Relaxed structures: SrZrO3

In SrZrO3, a fraction x of the Sr atoms was replaced by Ba. Every composition used one cell of 10 atoms with 2 of these sites, and the atoms and the lattice relaxed.

BaZrO3 (Imma), relaxed in PBEsol (VASP):
{"group": "Imma", "cell": {"a": 5.926, "b": 8.381, "c": 5.926}, "sites": [["Ba", "4e", 0, 0.25, 0], ["O", "4e", 0, 0.25, 0.5032], ["O", "8g", 0.25, 0.0016, 0.25], ["Zr", "4b", 0, 0, 0.5]]}
